Relaxed structures: AlB3N3P

Biaxial strain was applied to AlB3N3P in the (001) plane. Positive strain is tensile. Indices refer to the conventional cell of the ordered crystal (Cm). The atoms and the rest of the lattice relaxed, so that the only stress is the imposed one.

AlB3N3P (Cm), +1% biaxial strain in the (001) plane, relaxed in PBEsol (VASP):
{"group": "Cm", "cell": {"a": 12.338, "b": 2.816, "c": 4.873, "beta": 108.56}, "sites": [["Al", "2a", 0.0181, 0, 0.3779], ["B", "2a", 0.0502, 0.5, 0.9136], ["B", "2a", 0.217, 0.5, 0.3992], ["B", "2a", 0.2832, 0, 0.8647], ["N", "2a", 0.0374, 0, 0.7737], ["N", "2a", 0.0826, 0.5, 0.2366], ["N", "2a", 0.2476, 0, 0.5628], ["P", "2a", 0.3138, 0.5, 0.1216]]}

AlB3N3P (Cm), +2% biaxial strain in the (001) plane, relaxed in PBEsol (VASP):
{"group": "Cm", "cell": {"a": 12.46, "b": 2.843, "c": 4.86, "beta": 108.8}, "sites": [["Al", "2a", 0.4815, 0.5, 0.6239], ["B", "2a", 0.2171, 0.5, 0.1341], ["B", "2a", 0.2834, 0, 0.6008], ["B", "2a", 0.4494, 0, 0.087], ["N", "2a", 0.2531, 0.5, 0.4374], ["N", "2a", 0.4174, 0, 0.7629], ["N", "2a", 0.462, 0.5, 0.2266], ["P", "2a", 0.1861, 0, 0.8773]]}

AlB3N3P (Cm), +3% biaxial strain in the (001) plane, relaxed in PBEsol (VASP):
{"group": "Cm", "cell": {"a": 12.582, "b": 2.871, "c": 4.851, "beta": 109.18}, "sites": [["Al", "2a", 0.4809, 0.5, 0.6258], ["B", "2a", 0.2178, 0.5, 0.1326], ["B", "2a", 0.2837, 0, 0.6006], ["B", "2a", 0.4488, 0, 0.0878], ["N", "2a", 0.2538, 0.5, 0.4372], ["N", "2a", 0.4174, 0, 0.7627], ["N", "2a", 0.4612, 0.5, 0.2271], ["P", "2a", 0.1864, 0, 0.8761]]}

AlB3N3P (Cm), +3% biaxial strain in the (001) plane, other dimensions held, relaxed in PBEsol (VASP):
{"group": "Cm", "cell": {"a": 12.582, "b": 2.871, "c": 4.899, "beta": 108.74}, "sites": [["Al", "2a", 0.4805, 0.5, 0.6231], ["B", "2a", 0.2178, 0.5, 0.1349], ["B", "2a", 0.2839, 0, 0.6007], ["B", "2a", 0.4487, 0, 0.0861], ["N", "2a", 0.2542, 0.5, 0.4371], ["N", "2a", 0.4173, 0, 0.7631], ["N", "2a", 0.4611, 0.5, 0.2258], ["P", "2a", 0.1865, 0, 0.8792]]}
